Crystal record: Pb2SBr2 (R-3m)

This crystal was derived from Pb2SeBr2 (R-3m) by replacing Se by S.

Structure relaxed by r2SCAN+rVV10 in our DFT code. Also run on that structure: the hybrid HSE06 (PySCF). Relaxed separately: rVV10 (our DFT code).

Computing times, on virtual CPUs of a shared AMD EPYC server
Method | k-points | One run
r2SCAN+rVV10 (our DFT code) | 6×6×6 | 34 s on 1 CPU
r2SCAN+rVV10 (VASP) | 6×6×6 | not given
rVV10 (our DFT code) | 6×6×6 | 19 s on 1 CPU
SCAN+rVV10 (VASP) | 6×6×6 | not given
GLLB-SC (GPAW) | 6×6×6 | not given
HISS (our DFT code) | 4×4×4 | 46 s on 1 CPU
HSE06 (PySCF) | 4×4×4 | not given
One run is the wall time to compute the 5-atom cell from scratch, at fixed geometry with those k-points, plus any analysis of its bands, orbitals and charges, which differs between methods.

Spin-orbit coupling is left out of the properties listed below, though the crystal holds Pb. The formation energy's elemental references include the Br2 molecule and the S8 molecule.

The crystal is trigonal (R-3m). Its primitive cell in extended XYZ format, in Å:
5
Lattice="4.2823 0 0 -2.1411 -3.7086 0 0 2.4724 -9.8362" pbc="T T T"
S 0 0 0
Br 2.141 -1.236 -3.433
Br 0 0 -6.403
Pb 2.141 1.236 -8.148
Pb 0 -2.472 -1.688

Pb has 3 Br at 3.03 and 3 S at 2.99 Å.

At 0 K, r2SCAN+rVV10 finds no imaginary vibration at the zone centre.

Property | Method and value
Band gap (eV) | r2SCAN+rVV10 gives 1.73, HSE06 gives 2.18, rVV10 gives 1.34
Formation energy (eV/atom) | r2SCAN+rVV10 gives −1.020, rVV10 gives −0.977
Volume per atom (Å³) | r2SCAN+rVV10 gives 31.24, rVV10 gives 31.93
Bulk modulus (GPa) | rVV10 gives 26
Harmonic-mean electron mass (m_e) | r2SCAN+rVV10 gives 0.312, rVV10 gives 0.278
Harmonic-mean hole mass (m_e) | r2SCAN+rVV10 gives 0.48, rVV10 gives 0.44

In r2SCAN+rVV10 the gap is direct; the valence edge is mainly S p, Br p and Pb s; the conduction edge is mainly Pb p. GLLB-SC in the program GPAW disagrees on the band gap, giving 2.73 eV.